Relaxed structures: BaCa2Zn2Ga2

In BaCa2Zn2Ga2, every Zn atom was replaced by Al, Cu or Ag. Each began in the structure of BaCa2Zn2Ga2, and the atoms and the lattice relaxed within its symmetry.

BaCa2Zn2Ga2 (R-3m), relaxed in PBEsol (VASP):
{"group": "R-3m", "cell": {"a": 4.552, "c": 30.438}, "sites": [["Ba", "3a", 0, 0, 0], ["Ca", "6c", 0, 0, 0.1279], ["Ga", "6c", 0, 0, 0.253], ["Zn", "6c", 0, 0, 0.4118]]}

BaCa2Zn2Ga2 (R-3m), relaxed in vdW-DF (SIESTA):
{"group": "R-3m", "cell": {"a": 4.78, "c": 30.21}, "sites": [["Ba", "3a", 0, 0, 0], ["Ca", "6c", 0, 0, 0.1295], ["Ga", "6c", 0, 0, 0.2492], ["Zn", "6c", 0, 0, 0.4139]]}

BaCa2Al2Ga2 (R-3m), relaxed in PBEsol (VASP):
{"group": "R-3m", "cell": {"a": 4.534, "c": 31.116}, "sites": [["Al", "6c", 0, 0, 0.4108], ["Ba", "3a", 0, 0, 0], ["Ca", "6c", 0, 0, 0.1325], ["Ga", "6c", 0, 0, 0.2485]]}

BaCa2Al2Ga2 (R-3m), relaxed in vdW-DF (SIESTA):
{"group": "R-3m", "cell": {"a": 4.676, "c": 32.07}, "sites": [["Al", "6c", 0, 0, 0.4096], ["Ba", "3a", 0, 0, 0], ["Ca", "6c", 0, 0, 0.1324], ["Ga", "6c", 0, 0, 0.2447]]}

BaCa2Cu2Ga2 (R-3m), relaxed in PBEsol (VASP):
{"group": "R-3m", "cell": {"a": 4.33, "c": 33.419}, "sites": [["Ba", "3a", 0, 0, 0], ["Ca", "6c", 0, 0, 0.1227], ["Cu", "6c", 0, 0, 0.4056], ["Ga", "6c", 0, 0, 0.2612]]}

BaCa2Cu2Ga2 (R-3m), relaxed in vdW-DF (SIESTA) (doubtful: it relaxed to a cell whose proportions differ from the given one's by over 8%):
{"group": "R-3m", "cell": {"a": 4.557, "c": 32.647}, "sites": [["Ba", "3a", 0, 0, 0], ["Ca", "6c", 0, 0, 0.1258], ["Cu", "6c", 0, 0, 0.4086], ["Ga", "6c", 0, 0, 0.2569]]}

BaCa2Ag2Ga2 (R-3m), relaxed in PBEsol (VASP):
{"group": "R-3m", "cell": {"a": 4.587, "c": 31.628}, "sites": [["Ag", "6c", 0, 0, 0.409], ["Ba", "3a", 0, 0, 0], ["Ca", "6c", 0, 0, 0.1263], ["Ga", "6c", 0, 0, 0.2557]]}

BaCa2Ag2Ga2 (R-3m), relaxed in vdW-DF (SIESTA) (doubtful: it relaxed to a cell whose proportions differ from the given one's by over 8%):
{"group": "R-3m", "cell": {"a": 4.853, "c": 30.894}, "sites": [["Ag", "6c", 0, 0, 0.4113], ["Ba", "3a", 0, 0, 0], ["Ca", "6c", 0, 0, 0.1289], ["Ga", "6c", 0, 0, 0.2502]]}

BaCa2Ag2Ga2 (R-3m), held on the lattice of BaCa2Zn2Ga2, relaxed in r2SCAN (VASP):
{"group": "R-3m", "cell": {"a": 4.6, "c": 30.832}, "sites": [["Ag", "6c", 0, 0, 0.4107], ["Ba", "3a", 0, 0, 0], ["Ca", "6c", 0, 0, 0.1285], ["Ga", "6c", 0, 0, 0.2522]]}

BaCa2Ag2Ga2 (R-3m), held on the lattice of BaCa2Zn2Ga2, relaxed in PBEsol (VASP):
{"group": "R-3m", "cell": {"a": 4.552, "c": 30.439}, "sites": [["Ag", "6c", 0, 0, 0.4106], ["Ba", "3a", 0, 0, 0], ["Ca", "6c", 0, 0, 0.1283], ["Ga", "6c", 0, 0, 0.2541]]}

BaCa2Ag2Ga2 (R-3m), held on the lattice of BaCa2Zn2Ga2, relaxed in vdW-DF (SIESTA):
{"group": "R-3m", "cell": {"a": 4.78, "c": 30.211}, "sites": [["Ag", "6c", 0, 0, 0.4119], ["Ba", "3a", 0, 0, 0], ["Ca", "6c", 0, 0, 0.1299], ["Ga", "6c", 0, 0, 0.2502]]}
